Relaxed structures: CoSi

The crystal structure of CoSi was changed from P213 to NiAs type, CsCl type, wurtzite or rocksalt. The composition was held, and the atoms and the lattice relaxed within each structure's symmetry.

CoSi (P63/mmc), started as wurtzite, unstable to distortion according to a learned potential, relaxed in PBEsol (VASP):
{"group": "P6_3/mmc", "cell": {"a": 3.87, "c": 4.439}, "sites": [["Co", "2d", "1/3", "2/3", 0.75], ["Si", "2c", "1/3", "2/3", 0.25]]}
